Crystal record: Sc2OsNi (P4/mmm)

This crystal was derived from Sc2RuNi (P4/mmm) by replacing Ru by Os.

How was it computed?
r2SCAN: meta-GGA DFT (our DFT code), gave the structure
HSE06: hybrid DFT (our DFT code), relaxed for itself
PBEsol: plane-wave DFT (our DFT code), relaxed for itself

Computing times, on virtual CPUs of a shared AMD EPYC server
Method | k-points | One run
r2SCAN (our DFT code) | 13×13×7 | 26 s on 1 CPU
r2SCAN (VASP) | 13×13×7 | not given
PBEsol (our DFT code) | 13×13×7 | 21 s on 1 CPU
revTPSS (VASP) | 13×13×7 | not given
HSE06 (our DFT code) | 11×11×6 | 33 s on 4 CPUs
RPA@r2SCAN (VASP) | n/a | not given
PBEsol+DMFT (w2dynamics) | 18×18×10 | not given
One run is the wall time to compute the 4-atom cell from scratch, at fixed geometry with those k-points, plus any analysis of its bands, orbitals and charges, which differs between methods. The RPA's time for a cell covers about twenty starts of its program, on the primitive cell and several k-meshes, which count as one run. DMFT's k-points and times are for primitive cells, which can have fewer atoms, and one run covers its bands and all the iterations of its loop.

The properties listed below are for a state with no moment on Ni. HSE06 tends to make a metal's bands too wide and its moments too large, so a GGA is often nearer to measurement. The density of states is a broadened average over interpolated bands, and can be 20% or more from the value at the Fermi level itself.

Where are the atoms?
The crystal is tetragonal (P4/mmm). Its primitive cell in JSON:
{"lattice_angstrom": [[3.212, 0.0, 0.0], [0.0, 3.212, 0.0], [0.0, 0.0, 6.2263]], "species": ["Sc", "Sc", "Ni", "Os"], "fractional": [[0.0, 0.0, 0.2516], [0.0, 0.0, 0.7484], [0.5, 0.5, 0.0], [0.5, 0.5, 0.5]]}

What does the calculation predict?
Formation energy (eV/atom): r2SCAN gives −0.519, HSE06 gives −0.572, PBEsol gives −0.474
Volume per atom (Å³): r2SCAN gives 16.06, HSE06 gives 16.13, PBEsol gives 15.67
Bulk modulus (GPa): HSE06 gives 137, PBEsol gives 144
Density of states at E_F (states/eV per atom): r2SCAN gives 0.34, HSE06 gives 0.29, PBEsol gives 0.35
Shear modulus (GPa): HSE06 gives 72, PBEsol gives 69
Debye temperature from elasticity (K): HSE06 gives 377, PBEsol gives 369

It has no band gap in r2SCAN. It has none in HSE06 either. With 17×17×9 k-points in place of 13×13×7, r2SCAN gives a density of states at E_F of 0.31 states/eV per atom. Dynamical mean-field theory (PBEsol+DMFT in w2dynamics; U = 8.5 eV and J = 0.93 eV on Ni d) describes the paramagnet at 600 K. Such results depend on U and J. The paramagnet is a Fermi liquid. It has a mass enhancement of 1.1 and no large unscreened d moment.

What is known of its stability?
At 0 K, PBEsol finds no imaginary vibration at the zone centre. The RPA's numerical error is about 5 meV per atom in a crystal with a clear gap and 15 in one without, or at times three times that, so it doesn't resolve smaller differences. Its formation energies count from magnetic elements whose own energies can be 0.1 to 0.2 eV per atom off. In RPA@r2SCAN (VASP), at the r2SCAN geometry, this crystal's formation energy from the elements is −0.468 eV/atom.